Relaxed structures from a DFT study of Ru on B's site in BN (P63/mmc)

They can include metastable forms and reference structures, such as a clean host or a free molecule. Learned potentials proposed many of the starting structures, and made any amorphous part.

A periodic cell (B99N100Ru, charge -2, atomic moments summing to 0.7 μB), relaxed in r2SCAN+rVV10:
200
Lattice="12.5026 0 0 6.2513 10.8276 0 0 0 13.0573" pbc="T T T"
Ru 12.954 1.14 0.706
N 12.566 2.984 1.363
N 10.02 2.901 1.507
B 11.3 3.606 1.495
N 3.752 0.739 1.616
N 6.246 0.744 1.608
N 11.185 0.68 1.602
B 10.016 1.443 1.596
B 4.987 1.462 1.615
B 7.498 1.462 1.637
N 7.512 2.909 1.616
B 6.26 3.628 1.643
B 8.777 3.621 1.579
N 6.262 5.076 1.649
N 8.766 5.072 1.603
N 11.27 5.072 1.617
B 7.516 5.795 1.641
B 10.022 5.789 1.613
N 10.015 7.236 1.607
N 12.508 7.246 1.641
B 8.765 7.964 1.642
B 11.26 7.964 1.614
N 11.261 9.404 1.594
B 10.011 10.131 1.635
B 12.504 10.13 1.616
N 8.736 0.74 1.679
N 5.01 2.91 1.664
B 3.749 3.624 1.727
B 13.772 3.652 1.651
N 3.762 5.079 1.693
N 13.771 5.102 1.715
B 5.01 5.8 1.672
B 12.514 5.8 1.656
B 15.015 5.806 1.712
N 5.013 7.244 1.689
N 7.513 7.239 1.67
N 15.006 7.244 1.699
B 6.265 7.975 1.721
B 13.756 7.965 1.669
B 16.255 7.957 1.72
N 8.77 9.396 1.687
N 13.749 9.405 1.654
B 15 10.126 1.698
B 2.458 1.429 1.843
N 2.511 2.917 1.811
N 6.267 9.412 1.833
N 16.236 9.383 1.754
B 17.482 10.124 1.76
B 7.545 10.136 1.985
N 1.397 0.661 2.552
B 1.245 0.725 4.205
N 12.482 1.445 4.636
N 2.508 1.443 4.698
N 7.496 10.085 4.681
B 3.731 0.725 4.806
B 11.263 0.725 4.757
B 2.499 2.861 4.803
B 12.494 2.86 4.756
N 13.748 3.597 4.805
B 6.264 9.383 4.807
B 8.73 9.382 4.801
N 9.995 10.097 4.81
N 17.503 10.097 4.816
B 6.244 0.712 4.912
B 8.753 0.712 4.898
N 4.999 1.434 4.918
N 7.498 1.433 4.922
N 9.996 1.435 4.878
B 4.996 2.876 4.924
B 7.499 2.876 4.917
B 10 2.875 4.873
N 3.75 3.599 4.931
N 6.25 3.599 4.937
N 8.747 3.598 4.907
N 11.245 3.601 4.868
B 3.749 5.037 4.934
B 6.249 5.041 4.936
B 8.748 5.04 4.913
B 11.249 5.038 4.887
B 13.75 5.03 4.871
N 7.499 5.762 4.933
N 9.997 5.764 4.915
N 12.5 5.763 4.896
N 15.001 5.761 4.923
B 5.003 7.21 4.936
B 7.498 7.209 4.921
B 9.995 7.209 4.906
B 12.498 7.205 4.899
B 15.003 7.205 4.919
N 6.25 7.929 4.93
N 8.748 7.928 4.912
N 11.248 7.93 4.897
N 13.75 7.928 4.911
N 16.252 7.929 4.929
B 11.239 9.379 4.869
B 13.75 9.374 4.905
B 16.261 9.379 4.883
N 12.498 10.094 4.902
N 15.001 10.094 4.909
N 5 5.763 4.951
N 1.251 0.739 8.145
N 3.752 0.739 8.144
N 11.253 0.739 8.148
B 2.499 1.459 8.141
B 5 1.46 8.149
B 10.004 1.46 8.148
B 12.505 1.459 8.134
N 2.501 2.904 8.142
N 12.504 2.904 8.139
B 3.749 3.625 8.15
B 11.255 3.625 8.143
B 13.753 3.624 8.139
N 13.754 5.07 8.149
B 12.504 5.791 8.15
B 7.502 10.126 8.146
B 10.001 10.124 8.145
N 6.252 0.738 8.157
N 8.752 0.739 8.158
B 7.502 1.46 8.157
N 5.001 2.905 8.157
N 7.502 2.904 8.162
N 10.003 2.905 8.15
B 6.251 3.626 8.162
B 8.753 3.626 8.157
N 3.751 5.07 8.161
N 6.252 5.07 8.169
N 8.753 5.07 8.162
N 11.253 5.07 8.151
B 5.001 5.792 8.165
B 7.502 5.792 8.165
B 10.003 5.792 8.155
B 15.003 5.791 8.155
N 5.001 7.236 8.168
N 7.502 7.235 8.165
N 10.003 7.236 8.158
N 12.503 7.235 8.157
N 15.004 7.236 8.162
B 6.252 7.959 8.16
B 8.752 7.959 8.155
B 11.253 7.958 8.154
B 13.754 7.957 8.158
B 16.254 7.958 8.162
N 6.252 9.401 8.155
N 8.753 9.401 8.15
N 11.253 9.401 8.153
N 13.753 9.4 8.16
N 16.254 9.401 8.159
B 12.503 10.123 8.155
B 15.004 10.123 8.157
B 17.505 10.123 8.15
B 3.748 0.719 11.445
B 6.25 0.711 11.426
B 8.749 0.71 11.447
N 2.518 1.444 11.444
N 5.006 1.434 11.404
N 7.5 1.433 11.425
N 9.993 1.435 11.448
B 2.507 2.872 11.416
B 5.002 2.876 11.411
B 7.5 2.876 11.425
B 9.999 2.877 11.437
N 3.756 3.603 11.396
N 6.252 3.599 11.416
N 8.748 3.599 11.418
N 11.246 3.603 11.415
N 13.755 3.601 11.409
B 3.751 5.041 11.422
B 6.25 5.041 11.429
B 8.75 5.041 11.425
B 11.249 5.043 11.421
B 13.753 5.038 11.423
N 5.001 5.764 11.43
N 7.5 5.762 11.428
N 9.999 5.764 11.416
N 12.5 5.763 11.422
N 15.003 5.764 11.427
B 5 7.207 11.445
B 7.5 7.206 11.445
B 9.998 7.208 11.436
B 12.499 7.206 11.438
B 15.001 7.206 11.444
N 6.249 7.925 11.445
N 8.749 7.926 11.445
N 11.249 7.928 11.436
N 13.75 7.928 11.442
N 16.251 7.927 11.448
B 13.749 9.372 11.446
N 12.5 10.094 11.433
N 14.999 10.093 11.449
B 11.242 0.712 11.509
N 12.485 1.446 11.537
B 12.499 2.889 11.469
B 6.255 9.372 11.489
B 8.743 9.374 11.496
B 11.245 9.375 11.451
B 16.253 9.373 11.461
N 7.497 10.08 11.547
N 9.999 10.095 11.47
N 17.498 10.092 11.471
B 1.269 0.722 11.747

A periodic cell (B99N100Ru, atomic moments summing to 0.9 μB), relaxed in r2SCAN+rVV10:
200
Lattice="12.5026 0 0 6.2513 10.8276 0 0 0 13.0573" pbc="T T T"
N 11.177 0.681 1.436
N 16.24 9.365 1.449
N 8.727 0.723 1.457
B 7.488 1.447 1.54
B 9.975 1.446 1.473
B 16.247 7.929 1.527
N 13.751 9.385 1.538
B 14.996 10.104 1.471
B 17.49 10.085 1.468
N 3.76 0.719 1.628
N 6.246 0.723 1.576
B 4.998 1.444 1.614
N 4.995 2.888 1.647
N 7.494 2.89 1.586
N 9.995 2.893 1.618
B 6.244 3.61 1.621
B 8.746 3.613 1.6
N 3.746 5.051 1.635
N 6.246 5.053 1.631
N 8.747 5.057 1.607
N 11.243 5.08 1.565
N 13.753 5.065 1.616
B 4.996 5.772 1.613
B 7.497 5.774 1.614
B 9.996 5.785 1.569
B 12.502 5.785 1.584
B 15 5.775 1.597
N 4.998 7.214 1.574
N 7.501 7.216 1.603
N 10.003 7.221 1.566
N 12.503 7.226 1.571
N 14.999 7.216 1.558
B 6.25 7.937 1.592
B 8.756 7.934 1.568
B 11.253 7.943 1.567
B 13.752 7.942 1.555
N 6.251 9.378 1.611
N 8.769 9.366 1.565
N 11.258 9.384 1.577
B 10.009 10.103 1.591
B 12.502 10.107 1.563
B 3.74 3.605 1.693
B 11.242 3.647 1.709
B 7.527 10.082 1.705
B 2.51 1.433 1.812
N 2.494 2.887 1.814
B 13.746 3.626 1.81
N 1.353 0.635 2.004
N 12.476 3.025 2.008
Ru 12.273 1.312 2.878
B 6.253 0.721 4.89
B 8.748 0.722 4.914
N 5.004 1.444 4.917
N 7.504 1.444 4.896
B 5.003 2.888 4.923
B 7.502 2.889 4.911
N 6.253 3.609 4.906
N 8.753 3.611 4.94
B 3.752 5.054 4.92
B 6.252 5.053 4.905
B 8.752 5.056 4.921
N 5.002 5.775 4.903
N 7.503 5.775 4.907
N 10.002 5.776 4.92
N 12.504 5.777 4.932
N 15.005 5.777 4.915
B 5.003 7.217 4.906
B 7.505 7.216 4.92
B 10.004 7.219 4.903
B 12.504 7.22 4.891
B 15.003 7.22 4.886
N 6.254 7.939 4.935
N 8.754 7.939 4.92
N 11.253 7.941 4.888
N 13.755 7.942 4.875
N 16.255 7.941 4.89
B 11.255 9.383 4.892
B 13.753 9.384 4.871
B 16.252 9.38 4.911
N 10.005 10.105 4.933
N 12.505 10.106 4.878
N 15.007 10.108 4.886
B 3.758 0.721 4.957
B 11.239 0.714 5.045
N 2.51 1.445 5.034
N 10.003 1.449 4.984
B 2.507 2.891 5.01
B 9.999 2.899 4.998
N 3.754 3.611 4.952
N 11.25 3.618 5.043
N 13.759 3.616 5.035
B 11.253 5.06 4.962
B 13.756 5.059 4.956
B 6.26 9.375 4.994
B 8.759 9.38 4.962
N 7.508 10.099 5.04
N 17.509 10.103 4.98
B 1.276 0.712 5.07
N 12.515 1.45 5.118
B 12.507 2.914 5.071
N 1.251 0.722 8.209
N 3.752 0.722 8.191
N 6.252 0.722 8.165
N 8.753 0.722 8.169
N 11.253 0.722 8.192
B 2.502 1.444 8.207
B 5.002 1.444 8.18
B 7.502 1.444 8.17
B 10.002 1.444 8.189
B 12.504 1.444 8.214
N 2.501 2.888 8.204
N 5.002 2.887 8.179
N 7.502 2.887 8.171
N 10.003 2.887 8.191
N 12.504 2.888 8.21
B 3.752 3.609 8.189
B 6.252 3.609 8.174
B 8.752 3.61 8.181
B 11.253 3.61 8.201
B 13.754 3.61 8.206
N 3.752 5.053 8.177
N 6.252 5.053 8.169
N 8.753 5.053 8.176
N 11.253 5.053 8.19
N 13.754 5.053 8.19
B 5.002 5.774 8.171
B 7.502 5.774 8.173
B 10.003 5.775 8.181
B 12.504 5.775 8.184
B 15.004 5.775 8.178
N 5.002 7.218 8.167
N 7.502 7.218 8.173
N 10.003 7.218 8.172
N 12.504 7.218 8.166
N 15.004 7.218 8.162
B 6.252 7.939 8.178
B 8.753 7.94 8.179
B 11.253 7.94 8.169
B 13.754 7.94 8.162
B 16.254 7.94 8.166
N 6.252 9.384 8.187
N 8.753 9.384 8.188
N 11.253 9.384 8.166
N 13.754 9.384 8.155
N 16.254 9.384 8.166
B 7.503 10.105 8.199
B 10.003 10.106 8.184
B 12.503 10.106 8.163
B 15.003 10.105 8.165
B 17.504 10.105 8.187
B 1.25 0.722 11.448
B 3.75 0.721 11.438
B 6.252 0.721 11.408
B 8.753 0.722 11.397
B 11.255 0.722 11.428
N 5.002 1.443 11.426
N 7.502 1.443 11.399
N 10.003 1.443 11.41
N 12.504 1.443 11.435
B 5.001 2.886 11.433
B 7.502 2.887 11.416
B 10.004 2.886 11.426
N 3.751 3.608 11.443
N 6.252 3.608 11.424
N 8.752 3.608 11.421
N 11.253 3.608 11.441
B 3.751 5.051 11.431
B 6.252 5.052 11.424
B 8.753 5.052 11.424
B 11.253 5.051 11.434
B 13.753 5.051 11.438
N 5.002 5.773 11.421
N 7.502 5.773 11.421
N 10.002 5.773 11.422
N 12.503 5.774 11.425
N 15.004 5.773 11.423
B 5.002 7.217 11.41
B 7.502 7.217 11.419
B 10.002 7.217 11.417
B 12.503 7.217 11.41
B 15.004 7.217 11.404
N 6.252 7.939 11.412
N 8.752 7.939 11.417
N 11.253 7.939 11.408
N 13.754 7.939 11.396
N 16.254 7.939 11.394
B 6.253 9.383 11.418
B 8.752 9.383 11.428
B 11.253 9.383 11.41
B 13.754 9.383 11.391
B 16.255 9.383 11.393
N 7.502 10.105 11.432
N 10.003 10.105 11.422
N 12.503 10.105 11.398
N 15.004 10.105 11.383
N 17.505 10.104 11.405
N 2.501 1.442 11.452
B 2.5 2.886 11.455
B 12.504 2.885 11.452
N 13.753 3.608 11.454

A periodic cell (B99N100Ru, charge +2, atomic moments summing to 0.8 μB), relaxed in r2SCAN+rVV10:
200
Lattice="12.5026 0 0 6.2513 10.8276 0 0 0 13.0573" pbc="T T T"
Ru 12.466 1.412 0.459
N 1.357 0.66 1.424
N 12.502 3.011 1.399
N 11.15 0.663 1.535
B 2.549 1.458 1.633
B 9.948 1.454 1.644
N 2.508 2.893 1.637
N 9.997 2.894 1.597
B 8.735 3.62 1.644
B 13.789 3.646 1.622
B 11.217 3.658 1.58
N 6.251 5.053 1.633
N 8.748 5.056 1.646
B 7.497 5.773 1.642
N 7.502 7.215 1.643
B 6.252 7.922 1.639
N 6.254 9.379 1.59
B 7.528 10.051 1.583
B 17.482 10.054 1.638
N 3.766 0.719 1.704
N 6.249 0.721 1.682
N 8.73 0.72 1.716
B 5.013 1.448 1.69
B 7.486 1.448 1.691
N 5.004 2.889 1.666
N 7.498 2.889 1.658
B 3.766 3.618 1.669
B 6.251 3.613 1.653
N 3.753 5.055 1.667
N 11.243 5.075 1.679
N 13.758 5.067 1.702
B 5.005 5.773 1.653
B 9.99 5.786 1.674
B 12.5 5.789 1.688
B 15.013 5.783 1.692
N 5.001 7.215 1.656
N 10.003 7.218 1.672
N 12.502 7.221 1.677
N 15.001 7.217 1.688
B 8.757 7.924 1.672
B 11.252 7.94 1.677
B 13.752 7.941 1.688
B 16.249 7.924 1.692
N 8.767 9.364 1.679
N 11.255 9.382 1.674
N 13.75 9.382 1.689
N 16.239 9.365 1.715
B 10.014 10.097 1.688
B 12.502 10.105 1.685
B 14.991 10.099 1.714
B 1.251 0.723 4.872
B 3.753 0.723 4.895
B 6.252 0.722 4.909
B 8.752 0.722 4.899
B 11.254 0.722 4.874
N 2.501 1.444 4.874
N 5.002 1.444 4.901
N 7.502 1.444 4.901
N 10.003 1.444 4.877
N 12.504 1.444 4.86
B 2.502 2.888 4.888
B 5.002 2.888 4.904
B 7.502 2.888 4.902
B 10.002 2.888 4.885
B 12.504 2.887 4.874
N 3.752 3.61 4.895
N 6.252 3.61 4.9
N 8.753 3.609 4.888
N 11.253 3.609 4.871
N 13.754 3.609 4.876
B 3.752 5.054 4.905
B 6.252 5.053 4.902
B 8.753 5.053 4.897
B 11.253 5.054 4.892
B 13.755 5.054 4.897
N 5.002 5.775 4.9
N 7.503 5.775 4.894
N 10.003 5.775 4.893
N 12.504 5.775 4.894
N 15.004 5.775 4.902
B 5.002 7.218 4.902
B 7.503 7.219 4.897
B 10.003 7.219 4.902
B 12.504 7.219 4.907
B 15.004 7.218 4.909
N 6.252 7.941 4.888
N 8.753 7.941 4.893
N 11.253 7.94 4.902
N 13.754 7.941 4.907
N 16.254 7.941 4.901
B 6.252 9.384 4.885
B 8.753 9.383 4.891
B 11.253 9.384 4.906
B 13.754 9.384 4.911
B 16.254 9.384 4.899
N 7.502 10.106 4.87
N 10.003 10.106 4.892
N 12.504 10.106 4.906
N 15.004 10.106 4.901
N 17.504 10.106 4.877
N 1.251 0.722 8.136
N 3.751 0.722 8.135
N 6.252 0.722 8.145
N 8.752 0.722 8.139
N 11.253 0.722 8.139
B 2.504 1.444 8.126
B 5.003 1.444 8.137
B 7.501 1.444 8.138
B 10 1.444 8.128
B 12.503 1.444 8.121
N 2.501 2.888 8.13
N 5.002 2.888 8.141
N 7.502 2.888 8.142
N 10.002 2.888 8.131
N 12.503 2.887 8.134
B 3.753 3.61 8.133
B 6.252 3.61 8.141
B 8.75 3.61 8.133
B 11.251 3.611 8.125
B 13.755 3.611 8.124
N 3.752 5.053 8.14
N 6.252 5.053 8.145
N 8.752 5.053 8.139
N 11.253 5.053 8.132
N 13.754 5.053 8.133
B 5.002 5.774 8.14
B 7.501 5.774 8.139
B 10.002 5.775 8.133
B 12.503 5.776 8.132
B 15.005 5.775 8.136
N 5.002 7.218 8.142
N 7.502 7.218 8.139
N 10.002 7.218 8.14
N 12.503 7.218 8.143
N 15.004 7.218 8.143
B 6.252 7.938 8.134
B 8.752 7.939 8.135
B 11.253 7.94 8.14
B 13.754 7.94 8.142
B 16.254 7.939 8.138
N 6.252 9.384 8.133
N 8.752 9.384 8.135
N 11.253 9.384 8.145
N 13.754 9.384 8.147
N 16.254 9.384 8.139
B 7.503 10.103 8.127
B 10.003 10.105 8.134
B 12.503 10.106 8.143
B 15.003 10.105 8.138
B 17.503 10.104 8.129
B 1.296 0.697 11.28
B 11.21 0.697 11.287
N 2.507 1.444 11.313
N 9.998 1.444 11.328
B 2.512 2.894 11.319
B 9.992 2.896 11.323
B 12.504 2.94 11.276
N 11.25 3.615 11.308
N 13.756 3.615 11.307
B 6.253 9.371 11.325
N 7.505 10.101 11.314
N 17.502 10.102 11.327
B 3.767 0.717 11.361
B 6.252 0.719 11.412
B 8.738 0.717 11.372
N 5.004 1.443 11.402
N 7.501 1.443 11.406
N 12.504 1.444 11.4
B 5.005 2.887 11.393
B 7.499 2.887 11.395
N 3.751 3.609 11.378
N 6.252 3.609 11.412
N 8.753 3.61 11.378
B 3.753 5.056 11.392
B 6.252 5.053 11.406
B 8.752 5.057 11.388
B 11.251 5.07 11.353
B 13.756 5.069 11.355
N 5.001 5.775 11.411
N 7.503 5.775 11.409
N 10.002 5.777 11.393
N 12.504 5.777 11.383
N 15.004 5.777 11.398
B 5 7.216 11.394
B 7.505 7.216 11.39
B 10.006 7.221 11.403
B 12.504 7.224 11.41
B 15.001 7.22 11.409
N 6.252 7.941 11.379
N 8.754 7.939 11.397
N 11.254 7.941 11.421
N 13.753 7.941 11.426
N 16.253 7.939 11.405
B 8.766 9.374 11.359
B 11.258 9.382 11.413
B 13.75 9.382 11.418
B 16.242 9.374 11.372
N 10.005 10.105 11.389
N 12.504 10.105 11.427
N 15.003 10.105 11.4

A periodic cell (B47N48Ru, charge -1), relaxed in r2SCAN+rVV10:
96
Lattice="3.7508 -6.4965 6.5286 -7.5016 0 6.5286 -5.001 -8.662 0" pbc="T T T"
N -3.675 -7.953 1.366
B -3.773 -9.361 1.481
N -0.03 -1.436 1.459
B -1.286 -0.697 1.467
B -0.031 -2.877 1.572
N -2.535 -1.449 1.618
B -2.505 -7.239 1.666
B -1.286 -5.057 1.703
N -1.279 -3.611 1.653
B -2.53 -2.886 1.669
N -2.534 -5.779 1.812
N -3.776 -3.608 1.768
B -3.784 -5.037 2.02
N -5.025 -5.67 2.5
B -4.999 -5.793 4.242
N -4.993 -7.241 4.657
N -3.733 -5.05 4.67
N -6.256 -5.049 4.686
B -6.228 -7.938 4.782
B -3.76 -7.936 4.803
N -7.491 -7.218 4.81
N -2.497 -7.219 4.832
B -7.481 -5.768 4.813
B -2.507 -5.768 4.807
B -6.246 -3.627 4.812
B -3.742 -3.628 4.81
N -4.993 -2.893 4.819
B -7.492 -10.107 4.911
B -4.996 -10.103 4.935
N -8.744 -9.385 4.887
N -6.244 -9.386 4.907
N -3.745 -9.385 4.947
B -8.733 -7.939 4.867
B -1.255 -7.936 4.93
N 0.002 -7.218 4.932
B -0.002 -5.773 4.918
N -1.246 -5.051 4.916
N 1.251 -5.055 4.904
B -1.248 -3.609 4.928
N -2.495 -2.888 4.92
B -4.988 -1.456 4.867
B -3.754 -12.273 4.968
N -4.997 -11.55 4.956
B -2.502 -10.102 5.02
N -1.247 -9.385 5.017
N -2.504 -11.553 5.059
Ru -1.267 -13.19 7.176
N -2.633 -14.447 7.873
N -6.284 -3.615 8.136
B -3.805 -13.74 8.181
N -6.283 -12.292 8.219
B -7.531 -11.57 8.2
N -10.028 -10.117 8.167
N -7.527 -10.128 8.214
N -5.031 -10.126 8.231
B -8.777 -9.4 8.208
B -6.279 -9.404 8.21
B -3.783 -9.402 8.207
N -6.273 -7.959 8.192
N -3.785 -7.958 8.156
N -1.289 -7.957 8.188
B -7.519 -7.234 8.218
B -5.031 -7.234 8.157
B -2.537 -7.237 8.169
B -0.037 -7.234 8.184
N -7.535 -5.786 8.184
N -5.041 -5.789 8.158
N -2.547 -5.793 8.18
N -0.063 -5.794 8.234
B -6.289 -5.06 8.151
B -3.793 -5.07 8.163
B -1.297 -5.074 8.221
N -3.783 -3.627 8.184
B -5.032 -2.894 8.161
N -3.775 -12.285 8.348
B -5.025 -11.57 8.262
N -2.535 -10.114 8.288
B -1.282 -9.395 8.267
N -8.752 -7.958 8.257
B -2.52 -11.545 8.545
B -7.477 -14.456 11.43
N -6.238 -13.716 11.424
N -3.746 -9.386 11.435
B -3.744 -7.947 11.425
N -4.999 -7.227 11.422
N -2.49 -7.228 11.398
B -5.009 -5.792 11.438
N -8.744 -13.742 11.455
B -6.233 -12.272 11.493
N -4.992 -11.548 11.468
B -4.994 -10.106 11.474
N -6.249 -9.384 11.506
B -6.252 -7.942 11.466
B -8.745 -12.279 11.611
N -7.485 -11.552 11.588
B -7.497 -10.104 11.56

A periodic cell (B47N48Ru, charge +2, net moment 1 μB), relaxed in HSE06:
96
Lattice="3.7508 -6.4965 6.5286 -7.5016 0 6.5286 -5.001 -8.662 0" pbc="T T T"
N -3.645 -8.002 1.469
B -3.716 -9.448 1.593
N -6.352 -7.993 1.574
B -3.712 -5.018 1.635
N 0.004 -1.446 1.608
B -2.441 -7.206 1.65
N -2.492 -5.771 1.657
B -1.232 -5.049 1.681
N -3.748 -3.602 1.714
N -1.247 -3.609 1.687
B -2.496 -2.894 1.722
B 0.007 -2.904 1.654
N -2.512 -1.46 1.731
B -1.272 -0.773 1.656
N -2.503 -11.543 4.838
B -3.762 -12.263 4.856
N -5 -11.549 4.887
B -7.495 -10.11 4.912
B -5.002 -10.102 4.893
B -2.505 -10.089 4.86
N -8.748 -9.386 4.897
N -6.249 -9.384 4.901
N -3.752 -9.38 4.877
N -1.251 -9.381 4.877
B -8.734 -7.947 4.875
B -6.246 -7.941 4.897
B -3.753 -7.936 4.895
B -1.256 -7.936 4.896
N -7.498 -7.218 4.885
N -5 -7.217 4.895
N -2.501 -7.217 4.899
N -0.002 -7.218 4.894
B -7.497 -5.776 4.887
B -5.001 -5.776 4.904
B -2.504 -5.775 4.912
B -0.016 -5.778 4.886
N -6.251 -5.053 4.893
N -3.751 -5.054 4.911
N -1.252 -5.053 4.908
N 1.246 -5.052 4.86
B -6.249 -3.613 4.893
B -3.748 -3.613 4.916
B -1.253 -3.61 4.91
N -4.999 -2.891 4.901
N -2.499 -2.889 4.921
B -4.986 -1.456 4.882
Ru -1.279 -13.765 7.077
N -1.254 -12.157 7.935
N -3.758 -12.262 8.133
B -2.545 -11.493 8.106
B -3.812 -13.7 8.185
N -6.255 -12.27 8.186
B -7.501 -11.548 8.182
B -5.02 -11.534 8.169
N -9.981 -10.133 8.197
N -7.498 -10.106 8.183
N -5.004 -10.099 8.174
N -2.514 -10.08 8.195
B -8.737 -9.392 8.197
B -6.252 -9.379 8.178
B -3.766 -9.362 8.19
B -1.254 -9.372 8.219
N -8.73 -7.942 8.222
N -6.244 -7.939 8.188
N -3.754 -7.929 8.194
N -1.252 -7.94 8.227
B -7.48 -7.216 8.205
B -5.001 -7.213 8.185
B -2.504 -7.217 8.204
B -0.01 -7.22 8.246
N -7.496 -5.775 8.201
N -5.002 -5.773 8.195
N -2.508 -5.777 8.209
N -0.026 -5.774 8.242
B -6.248 -5.055 8.188
B -3.752 -5.058 8.182
B -1.272 -5.048 8.209
N -6.247 -3.613 8.183
N -3.744 -3.619 8.198
B -4.988 -2.911 8.191
B -7.452 -14.464 11.368
N -6.244 -13.715 11.377
B -6.241 -12.265 11.375
B -8.752 -12.215 11.361
N -7.498 -11.544 11.365
N -5.001 -11.549 11.402
B -7.502 -10.091 11.388
B -5.001 -10.105 11.405
N -6.251 -9.382 11.406
N -3.751 -9.384 11.408
B -3.75 -7.953 11.384
B -6.264 -7.946 11.402
N -5.002 -7.221 11.386
N -2.496 -7.224 11.383
B -5.047 -5.8 11.37
N -8.751 -13.713 11.514

A periodic cell (B47N48Ru, charge +1), relaxed in HSE06:
96
Lattice="3.7508 -6.4965 6.5286 -7.5016 0 6.5286 -5.001 -8.662 0" pbc="T T T"
N -3.639 -8.005 1.467
B -3.723 -9.427 1.612
B -2.449 -7.221 1.616
N -2.497 -5.775 1.618
B -3.73 -5.017 1.631
N 0.002 -1.447 1.612
B -1.271 -0.757 1.626
B -1.243 -5.053 1.664
N -3.747 -3.591 1.741
N -1.247 -3.611 1.687
B -2.497 -2.889 1.735
B 0.002 -2.894 1.659
N -2.514 -1.456 1.738
B -3.76 -12.266 4.845
N -2.503 -11.544 4.836
N 1.245 -5.053 4.838
N -5 -11.55 4.884
B -7.496 -10.109 4.914
B -5.002 -10.103 4.894
B -2.505 -10.092 4.872
N -8.749 -9.385 4.902
N -6.249 -9.384 4.905
N -3.752 -9.381 4.889
N -1.251 -9.382 4.893
B -8.737 -7.946 4.875
B -6.247 -7.941 4.898
B -3.753 -7.937 4.9
B -1.255 -7.938 4.904
N -7.498 -7.218 4.888
N -5.001 -7.218 4.901
N -2.501 -7.218 4.908
N -0.002 -7.218 4.896
B -7.498 -5.775 4.888
B -5 -5.776 4.907
B -2.504 -5.775 4.914
B -0.014 -5.778 4.879
N -6.251 -5.053 4.902
N -3.751 -5.054 4.918
N -1.253 -5.053 4.906
B -6.25 -3.613 4.901
B -3.748 -3.612 4.922
B -1.252 -3.61 4.907
N -5 -2.89 4.914
N -2.499 -2.889 4.925
B -4.989 -1.454 4.889
Ru -1.245 -13.715 7.006
N -2.609 -14.497 7.993
N -1.253 -12.147 7.996
B -3.8 -13.714 8.137
N -3.756 -12.268 8.124
B -2.526 -11.507 8.14
N -6.254 -12.271 8.186
B -7.499 -11.551 8.189
B -5.008 -11.544 8.169
N -9.981 -10.131 8.223
N -7.494 -10.11 8.194
N -5.002 -10.104 8.186
N -2.515 -10.079 8.238
B -8.737 -9.392 8.212
B -6.248 -9.383 8.189
B -3.762 -9.368 8.211
N -8.72 -7.946 8.226
N -6.242 -7.941 8.195
N -3.755 -7.931 8.203
N -1.257 -7.937 8.242
B -7.481 -7.218 8.208
B -5 -7.215 8.191
B -2.505 -7.217 8.214
B -0.011 -7.22 8.248
N -7.498 -5.775 8.194
N -5.004 -5.773 8.196
N -2.511 -5.776 8.211
N -0.03 -5.776 8.234
B -6.252 -5.053 8.189
B -3.755 -5.056 8.187
B -1.269 -5.05 8.21
N -6.25 -3.613 8.19
N -3.746 -3.618 8.202
B -4.993 -2.905 8.204
B -1.254 -9.374 8.25
B -7.462 -14.46 11.348
B -8.753 -12.227 11.343
B -5.04 -5.797 11.345
N -8.752 -13.715 11.43
N -6.245 -13.716 11.367
B -6.243 -12.267 11.371
N -7.499 -11.545 11.365
N -5.001 -11.55 11.403
B -7.502 -10.094 11.401
B -5.001 -10.106 11.411
N -6.251 -9.384 11.416
N -3.751 -9.384 11.414
B -3.75 -7.95 11.38
B -6.262 -7.946 11.404
N -5.004 -7.223 11.369
N -2.497 -7.224 11.377

A periodic cell (B47N48Ru, net moment 1 μB), relaxed in HSE06:
96
Lattice="3.7508 -6.4965 6.5286 -7.5016 0 6.5286 -5.001 -8.662 0" pbc="T T T"
B -2.511 -2.894 1.526
B -1.271 -0.739 1.454
N -3.755 -3.6 1.57
N -1.257 -3.612 1.586
B -0.005 -2.889 1.591
N -0.004 -1.448 1.587
B -3.725 -9.408 1.668
B -1.262 -5.056 1.656
B -2.49 -7.232 1.758
N -2.507 -5.777 1.755
B -3.762 -5.037 1.75
N -3.652 -8.022 1.928
N -5.025 -5.643 1.94
Ru -5.207 -7.336 2.811
B -3.747 -12.274 4.888
N -2.499 -11.552 4.895
N -5 -11.55 4.902
B -7.506 -10.107 4.892
B -2.494 -10.112 4.924
N -8.75 -9.381 4.87
N -6.246 -9.384 4.942
N -1.248 -9.385 4.893
B -8.758 -7.94 4.895
B -1.244 -7.942 4.903
N -7.501 -7.213 4.948
N 0.001 -7.218 4.861
B -2.495 -5.771 4.944
B 0.002 -5.775 4.871
N -1.249 -5.051 4.893
N 1.25 -5.053 4.863
B -6.254 -3.601 4.917
B -3.751 -3.603 4.911
B -1.25 -3.609 4.891
N -5.001 -2.884 4.892
N -2.5 -2.884 4.885
B -5.004 -1.441 4.869
B -4.994 -10.114 4.95
N -3.746 -9.389 4.981
B -3.726 -7.95 5.003
B -6.267 -7.948 5.003
N -4.99 -7.211 5.048
N -2.493 -7.216 4.964
B -7.506 -5.764 4.957
B -4.998 -5.747 5.008
N -6.254 -5.045 4.987
N -3.746 -5.046 4.971
N -2.583 -14.478 7.954
B -3.781 -13.714 7.995
N 1.235 -7.957 7.967
B -0.007 -7.215 7.999
N -0.029 -5.769 7.987
N -6.256 -12.269 8.105
N -3.759 -12.264 8.134
B -7.501 -11.548 8.119
B -5.005 -11.544 8.124
N -9.984 -10.13 8.085
N -7.497 -10.106 8.123
N -5.004 -10.098 8.134
N -2.516 -10.073 8.093
B -8.746 -9.387 8.12
B -6.251 -9.382 8.136
B -3.759 -9.366 8.111
B -1.254 -9.374 8.088
N -8.736 -7.943 8.138
N -6.247 -7.937 8.134
N -3.756 -7.926 8.121
N -1.254 -7.932 8.063
B -7.498 -7.219 8.146
B -5.003 -7.21 8.146
B -2.501 -7.213 8.102
N -5.009 -5.77 8.148
N -2.511 -5.772 8.113
B -3.756 -5.054 8.135
B -1.266 -5.049 8.071
N -6.254 -3.611 8.14
N -3.747 -3.616 8.121
B -4.995 -2.899 8.109
B -2.511 -11.509 8.211
N -7.506 -5.775 8.166
B -6.26 -5.05 8.155
B -7.505 -14.436 11.397
N -8.751 -13.716 11.386
N -6.251 -13.715 11.408
B -8.751 -12.276 11.411
B -6.254 -12.272 11.418
N -7.501 -11.551 11.407
N -5.002 -11.548 11.436
B -7.5 -10.108 11.404
B -5.002 -10.103 11.409
N -6.251 -9.384 11.385
N -3.752 -9.382 11.406
B -6.25 -7.94 11.38
B -3.752 -7.938 11.386
N -5.001 -7.219 11.373
N -2.5 -7.217 11.386
B -4.999 -5.775 11.392
